Relaxed structures: RuCoAg2Al6

Biaxial strain was applied to RuCoAg2Al6 in the (10-10) plane. Positive strain is tensile. The atoms and the rest of the lattice relaxed, so that the only stress is the imposed one.

RuCoAg2Al6 (P3m1), relaxed in r2SCAN+rVV10+SOC:
{"group": "P3m1", "cell": {"a": 4.188, "c": 10.339}, "sites": [["Ag", "1b", "1/3", "2/3", 0.0885], ["Ag", "1b", "1/3", "2/3", 0.5797], ["Al", "1a", 0, 0, 0.1948], ["Al", "1a", 0, 0, 0.6859], ["Al", "1b", "1/3", "2/3", 0.334], ["Al", "1b", "1/3", "2/3", 0.8297], ["Al", "1c", "2/3", "1/3", 0.4619], ["Al", "1c", "2/3", "1/3", 0.9629], ["Co", "1a", 0, 0, 0.4314], ["Ru", "1a", 0, 0, 0.9313]]}

RuCoAg2Al6 (P3m1), relaxed in HSE06:
{"group": "P3m1", "cell": {"a": 4.191, "c": 10.378}, "sites": [["Ag", "1b", "1/3", "2/3", 0.0887], ["Ag", "1b", "1/3", "2/3", 0.5796], ["Al", "1a", 0, 0, 0.1955], ["Al", "1a", 0, 0, 0.6874], ["Al", "1b", "1/3", "2/3", 0.3347], ["Al", "1b", "1/3", "2/3", 0.8308], ["Al", "1c", "2/3", "1/3", 0.4604], ["Al", "1c", "2/3", "1/3", 0.96], ["Co", "1a", 0, 0, 0.4314], ["Ru", "1a", 0, 0, 0.9315]]}

RuCoAg2Al6 (P3m1), relaxed in HSEsol+SOC:
{"group": "P3m1", "cell": {"a": 4.163, "c": 10.3}, "sites": [["Ag", "1b", "1/3", "2/3", 0.0881], ["Ag", "1b", "1/3", "2/3", 0.5787], ["Al", "1a", 0, 0, 0.1951], ["Al", "1a", 0, 0, 0.6864], ["Al", "1b", "1/3", "2/3", 0.3343], ["Al", "1b", "1/3", "2/3", 0.8303], ["Al", "1c", "2/3", "1/3", 0.4618], ["Al", "1c", "2/3", "1/3", 0.962], ["Co", "1a", 0, 0, 0.4317], ["Ru", "1a", 0, 0, 0.9316]]}

RuCoAg2Al6 (P3m1), -1.2% biaxial strain in the (10-10) plane, relaxed in r2SCAN:
{"group": "Cm", "cell": {"a": 7.338, "b": 4.149, "c": 10.24, "beta": 90.05}, "sites": [["Ag", "2a", 0.3322, 0, 0.9115], ["Ag", "2a", 0.3323, 0, 0.4201], ["Al", "2a", 0.0019, 0, 0.3144], ["Al", "2a", 0.0021, 0, 0.8052], ["Al", "2a", 0.1656, 0.5, 0.5382], ["Al", "2a", 0.1673, 0.5, 0.0378], ["Al", "2a", 0.333, 0, 0.17], ["Al", "2a", 0.3334, 0, 0.6661], ["Co", "2a", 0.4991, 0.5, 0.5682], ["Ru", "2a", 0.4997, 0.5, 0.0685]]}

RuCoAg2Al6 (P3m1), -1.2% biaxial strain in the (10-10) plane, relaxed in PBEsol:
{"group": "Cm", "cell": {"a": 7.321, "b": 4.137, "c": 10.213, "beta": 90.05}, "sites": [["Ag", "2a", 0.3323, 0, 0.9123], ["Ag", "2a", 0.3324, 0, 0.4207], ["Al", "2a", 0.002, 0, 0.3148], ["Al", "2a", 0.0023, 0, 0.8058], ["Al", "2a", 0.1656, 0.5, 0.5371], ["Al", "2a", 0.1673, 0.5, 0.0358], ["Al", "2a", 0.3328, 0, 0.1706], ["Al", "2a", 0.3334, 0, 0.6667], ["Co", "2a", 0.4989, 0.5, 0.5679], ["Ru", "2a", 0.4996, 0.5, 0.0683]]}

RuCoAg2Al6 (P3m1), -1.2% biaxial strain in the (10-10) plane, relaxed in r2SCAN+rVV10+SOC:
{"group": "Cm", "cell": {"a": 7.32, "b": 4.138, "c": 10.215, "beta": 90.05}, "sites": [["Ag", "2a", 0.3322, 0, 0.9118], ["Ag", "2a", 0.3324, 0, 0.4203], ["Al", "2a", 0.0019, 0, 0.3147], ["Al", "2a", 0.0022, 0, 0.8052], ["Al", "2a", 0.1656, 0.5, 0.5379], ["Al", "2a", 0.1673, 0.5, 0.0368], ["Al", "2a", 0.3329, 0, 0.1705], ["Al", "2a", 0.3334, 0, 0.6663], ["Co", "2a", 0.4991, 0.5, 0.5682], ["Ru", "2a", 0.4997, 0.5, 0.0684]]}

RuCoAg2Al6 (P3m1), -1.2% biaxial strain in the (10-10) plane, relaxed in HSE06:
{"group": "Cm", "cell": {"a": 7.325, "b": 4.141, "c": 10.254, "beta": 90.04}, "sites": [["Ag", "2a", 0.3321, 0, 0.9116], ["Ag", "2a", 0.3322, 0, 0.4204], ["Al", "2a", 0.0019, 0, 0.3134], ["Al", "2a", 0.0021, 0, 0.8045], ["Al", "2a", 0.1654, 0.5, 0.5392], ["Al", "2a", 0.1672, 0.5, 0.0397], ["Al", "2a", 0.3332, 0, 0.1695], ["Al", "2a", 0.3336, 0, 0.6656], ["Co", "2a", 0.4991, 0.5, 0.568], ["Ru", "2a", 0.4997, 0.5, 0.0682]]}

RuCoAg2Al6 (P3m1), -1.2% biaxial strain in the (10-10) plane, relaxed in HSEsol+SOC:
{"group": "Cm", "cell": {"a": 7.276, "b": 4.113, "c": 10.177, "beta": 90.04}, "sites": [["Ag", "2a", 0.3322, 0, 0.9122], ["Ag", "2a", 0.3323, 0, 0.4212], ["Al", "2a", 0.0019, 0, 0.3143], ["Al", "2a", 0.0022, 0, 0.8049], ["Al", "2a", 0.1654, 0.5, 0.538], ["Al", "2a", 0.1672, 0.5, 0.0377], ["Al", "2a", 0.333, 0, 0.17], ["Al", "2a", 0.3336, 0, 0.666], ["Co", "2a", 0.4991, 0.5, 0.5678], ["Ru", "2a", 0.4997, 0.5, 0.0681]]}

RuCoAg2Al6 (P3m1), -2.4% biaxial strain in the (10-10) plane, relaxed in r2SCAN:
{"group": "Cm", "cell": {"a": 7.411, "b": 4.098, "c": 10.115, "beta": 90.07}, "sites": [["Ag", "2a", 0.3311, 0, 0.9118], ["Ag", "2a", 0.3311, 0, 0.42], ["Al", "2a", 0.004, 0, 0.315], ["Al", "2a", 0.0045, 0, 0.8051], ["Al", "2a", 0.1644, 0.5, 0.5382], ["Al", "2a", 0.1679, 0.5, 0.0373], ["Al", "2a", 0.3325, 0, 0.1704], ["Al", "2a", 0.3337, 0, 0.6663], ["Co", "2a", 0.4981, 0.5, 0.5677], ["Ru", "2a", 0.4995, 0.5, 0.0682]]}

RuCoAg2Al6 (P3m1), -2.4% biaxial strain in the (10-10) plane, relaxed in PBEsol:
{"group": "Cm", "cell": {"a": 7.397, "b": 4.087, "c": 10.089, "beta": 90.07}, "sites": [["Ag", "2a", 0.3312, 0, 0.4206], ["Ag", "2a", 0.3313, 0, 0.9125], ["Al", "2a", 0.0042, 0, 0.3154], ["Al", "2a", 0.0049, 0, 0.8056], ["Al", "2a", 0.1644, 0.5, 0.5372], ["Al", "2a", 0.168, 0.5, 0.0354], ["Al", "2a", 0.3322, 0, 0.1709], ["Al", "2a", 0.3336, 0, 0.667], ["Co", "2a", 0.4978, 0.5, 0.5675], ["Ru", "2a", 0.4993, 0.5, 0.0679]]}

RuCoAg2Al6 (P3m1), -2.4% biaxial strain in the (10-10) plane, relaxed in r2SCAN+rVV10+SOC:
{"group": "Cm", "cell": {"a": 7.392, "b": 4.088, "c": 10.091, "beta": 90.08}, "sites": [["Ag", "2a", 0.3311, 0, 0.912], ["Ag", "2a", 0.3312, 0, 0.4203], ["Al", "2a", 0.004, 0, 0.3152], ["Al", "2a", 0.0046, 0, 0.8051], ["Al", "2a", 0.1644, 0.5, 0.5379], ["Al", "2a", 0.1679, 0.5, 0.0364], ["Al", "2a", 0.3324, 0, 0.1707], ["Al", "2a", 0.3336, 0, 0.6665], ["Co", "2a", 0.4981, 0.5, 0.5677], ["Ru", "2a", 0.4994, 0.5, 0.0681]]}

RuCoAg2Al6 (P3m1), -2.4% biaxial strain in the (10-10) plane, relaxed in HSE06:
{"group": "Cm", "cell": {"a": 7.401, "b": 4.091, "c": 10.129, "beta": 90.05}, "sites": [["Ag", "2a", 0.3308, 0, 0.9118], ["Ag", "2a", 0.3309, 0, 0.4203], ["Al", "2a", 0.004, 0, 0.3142], ["Al", "2a", 0.0046, 0, 0.8043], ["Al", "2a", 0.1641, 0.5, 0.5391], ["Al", "2a", 0.1678, 0.5, 0.0392], ["Al", "2a", 0.3328, 0, 0.1699], ["Al", "2a", 0.3341, 0, 0.6658], ["Co", "2a", 0.4983, 0.5, 0.5675], ["Ru", "2a", 0.4993, 0.5, 0.0678]]}

RuCoAg2Al6 (P3m1), -2.4% biaxial strain in the (10-10) plane, relaxed in HSEsol+SOC:
{"group": "Cm", "cell": {"a": 7.353, "b": 4.063, "c": 10.053, "beta": 90.05}, "sites": [["Ag", "2a", 0.331, 0, 0.4211], ["Ag", "2a", 0.331, 0, 0.9124], ["Al", "2a", 0.004, 0, 0.315], ["Al", "2a", 0.0048, 0, 0.8047], ["Al", "2a", 0.1641, 0.5, 0.5379], ["Al", "2a", 0.1678, 0.5, 0.0372], ["Al", "2a", 0.3325, 0, 0.1704], ["Al", "2a", 0.334, 0, 0.6662], ["Co", "2a", 0.4982, 0.5, 0.5673], ["Ru", "2a", 0.4993, 0.5, 0.0678]]}

RuCoAg2Al6 (P3m1), -3.6% biaxial strain in the (10-10) plane, relaxed in r2SCAN:
{"group": "Cm", "cell": {"a": 7.494, "b": 4.048, "c": 9.991, "beta": 90.05}, "sites": [["Ag", "2a", 0.3295, 0, 0.42], ["Ag", "2a", 0.3298, 0, 0.912], ["Al", "2a", 0.0061, 0, 0.3156], ["Al", "2a", 0.0072, 0, 0.8049], ["Al", "2a", 0.163, 0.5, 0.5384], ["Al", "2a", 0.1686, 0.5, 0.0369], ["Al", "2a", 0.3319, 0, 0.1706], ["Al", "2a", 0.3342, 0, 0.6665], ["Co", "2a", 0.4971, 0.5, 0.5673], ["Ru", "2a", 0.4993, 0.5, 0.0678]]}

RuCoAg2Al6 (P3m1), -3.6% biaxial strain in the (10-10) plane, relaxed in PBEsol:
{"group": "Cm", "cell": {"a": 7.483, "b": 4.037, "c": 9.965, "beta": 90.05}, "sites": [["Ag", "2a", 0.3296, 0, 0.4205], ["Ag", "2a", 0.3302, 0, 0.9127], ["Al", "2a", 0.0063, 0, 0.3159], ["Al", "2a", 0.0077, 0, 0.8055], ["Al", "2a", 0.163, 0.5, 0.5375], ["Al", "2a", 0.1687, 0.5, 0.0351], ["Al", "2a", 0.3315, 0, 0.1711], ["Al", "2a", 0.3341, 0, 0.6671], ["Co", "2a", 0.4966, 0.5, 0.567], ["Ru", "2a", 0.499, 0.5, 0.0676]]}

RuCoAg2Al6 (P3m1), -3.6% biaxial strain in the (10-10) plane, relaxed in r2SCAN+rVV10+SOC:
{"group": "Cm", "cell": {"a": 7.473, "b": 4.038, "c": 9.967, "beta": 90.07}, "sites": [["Ag", "2a", 0.3297, 0, 0.4202], ["Ag", "2a", 0.3299, 0, 0.9121], ["Al", "2a", 0.0061, 0, 0.3158], ["Al", "2a", 0.0073, 0, 0.805], ["Al", "2a", 0.1631, 0.5, 0.5381], ["Al", "2a", 0.1685, 0.5, 0.0361], ["Al", "2a", 0.3318, 0, 0.171], ["Al", "2a", 0.3341, 0, 0.6667], ["Co", "2a", 0.4971, 0.5, 0.5673], ["Ru", "2a", 0.4992, 0.5, 0.0678]]}

RuCoAg2Al6 (P3m1), -3.6% biaxial strain in the (10-10) plane, relaxed in HSE06:
{"group": "Cm", "cell": {"a": 7.486, "b": 4.04, "c": 10.004, "beta": 90.02}, "sites": [["Ag", "2a", 0.3292, 0, 0.4202], ["Ag", "2a", 0.3294, 0, 0.912], ["Al", "2a", 0.0061, 0, 0.3149], ["Al", "2a", 0.0073, 0, 0.8043], ["Al", "2a", 0.1627, 0.5, 0.5393], ["Al", "2a", 0.1684, 0.5, 0.0387], ["Al", "2a", 0.3324, 0, 0.1702], ["Al", "2a", 0.3349, 0, 0.666], ["Co", "2a", 0.4973, 0.5, 0.567], ["Ru", "2a", 0.499, 0.5, 0.0674]]}

RuCoAg2Al6 (P3m1), -3.6% biaxial strain in the (10-10) plane, relaxed in HSEsol+SOC:
{"group": "Cm", "cell": {"a": 7.438, "b": 4.013, "c": 9.929, "beta": 90.01}, "sites": [["Ag", "2a", 0.3293, 0, 0.421], ["Ag", "2a", 0.3297, 0, 0.9125], ["Al", "2a", 0.0061, 0, 0.3157], ["Al", "2a", 0.0076, 0, 0.8045], ["Al", "2a", 0.1626, 0.5, 0.5382], ["Al", "2a", 0.1684, 0.5, 0.0368], ["Al", "2a", 0.3319, 0, 0.1707], ["Al", "2a", 0.3347, 0, 0.6664], ["Co", "2a", 0.4972, 0.5, 0.5668], ["Ru", "2a", 0.4991, 0.5, 0.0674]]}

RuCoAg2Al6 (P3m1), -3.6% biaxial strain in the (10-10) plane, other dimensions held, relaxed in r2SCAN:
{"group": "Cm", "cell": {"a": 7.273, "b": 4.048, "c": 9.991, "beta": 90.0}, "sites": [["Ag", "2a", 0.3315, 0, 0.4202], ["Ag", "2a", 0.3317, 0, 0.9116], ["Al", "2a", 0.0036, 0, 0.3156], ["Al", "2a", 0.0042, 0, 0.8048], ["Al", "2a", 0.1648, 0.5, 0.5379], ["Al", "2a", 0.1677, 0.5, 0.0353], ["Al", "2a", 0.3321, 0, 0.1713], ["Al", "2a", 0.3332, 0, 0.6667], ["Co", "2a", 0.4984, 0.5, 0.5679], ["Ru", "2a", 0.4995, 0.5, 0.0686]]}

RuCoAg2Al6 (P3m1), -3.6% biaxial strain in the (10-10) plane, other dimensions held, relaxed in PBEsol:
{"group": "Cm", "cell": {"a": 7.253, "b": 4.037, "c": 9.965, "beta": 90.0}, "sites": [["Ag", "2a", 0.3316, 0, 0.4208], ["Ag", "2a", 0.3319, 0, 0.9123], ["Al", "2a", 0.0038, 0, 0.3159], ["Al", "2a", 0.0044, 0, 0.8052], ["Al", "2a", 0.1648, 0.5, 0.537], ["Al", "2a", 0.1677, 0.5, 0.0335], ["Al", "2a", 0.3318, 0, 0.1719], ["Al", "2a", 0.3331, 0, 0.6674], ["Co", "2a", 0.4981, 0.5, 0.5677], ["Ru", "2a", 0.4993, 0.5, 0.0684]]}

RuCoAg2Al6 (P3m1), -3.6% biaxial strain in the (10-10) plane, other dimensions held, relaxed in r2SCAN+rVV10+SOC:
{"group": "Cm", "cell": {"a": 7.255, "b": 4.038, "c": 9.967, "beta": 90.0}, "sites": [["Ag", "2a", 0.3316, 0, 0.4205], ["Ag", "2a", 0.3317, 0, 0.9118], ["Al", "2a", 0.0037, 0, 0.3158], ["Al", "2a", 0.0043, 0, 0.8049], ["Al", "2a", 0.1648, 0.5, 0.5377], ["Al", "2a", 0.1677, 0.5, 0.0344], ["Al", "2a", 0.332, 0, 0.1717], ["Al", "2a", 0.3332, 0, 0.6669], ["Co", "2a", 0.4983, 0.5, 0.5679], ["Ru", "2a", 0.4994, 0.5, 0.0685]]}

RuCoAg2Al6 (P3m1), -3.6% biaxial strain in the (10-10) plane, other dimensions held, relaxed in HSE06:
{"group": "Cm", "cell": {"a": 7.259, "b": 4.04, "c": 10.004, "beta": 90.0}, "sites": [["Ag", "2a", 0.3314, 0, 0.4206], ["Ag", "2a", 0.3315, 0, 0.9116], ["Al", "2a", 0.0036, 0, 0.3148], ["Al", "2a", 0.0042, 0, 0.8041], ["Al", "2a", 0.1646, 0.5, 0.5387], ["Al", "2a", 0.1676, 0.5, 0.0373], ["Al", "2a", 0.3324, 0, 0.171], ["Al", "2a", 0.3335, 0, 0.6663], ["Co", "2a", 0.4985, 0.5, 0.5676], ["Ru", "2a", 0.4994, 0.5, 0.0682]]}

RuCoAg2Al6 (P3m1), -3.6% biaxial strain in the (10-10) plane, other dimensions held, relaxed in HSEsol+SOC:
{"group": "Cm", "cell": {"a": 7.21, "b": 4.013, "c": 9.929, "beta": 90.0}, "sites": [["Ag", "2a", 0.3314, 0, 0.4212], ["Ag", "2a", 0.3316, 0, 0.9121], ["Al", "2a", 0.0036, 0, 0.3156], ["Al", "2a", 0.0043, 0, 0.8043], ["Al", "2a", 0.1646, 0.5, 0.5377], ["Al", "2a", 0.1676, 0.5, 0.0354], ["Al", "2a", 0.3321, 0, 0.1714], ["Al", "2a", 0.3335, 0, 0.6667], ["Co", "2a", 0.4984, 0.5, 0.5674], ["Ru", "2a", 0.4994, 0.5, 0.0682]]}
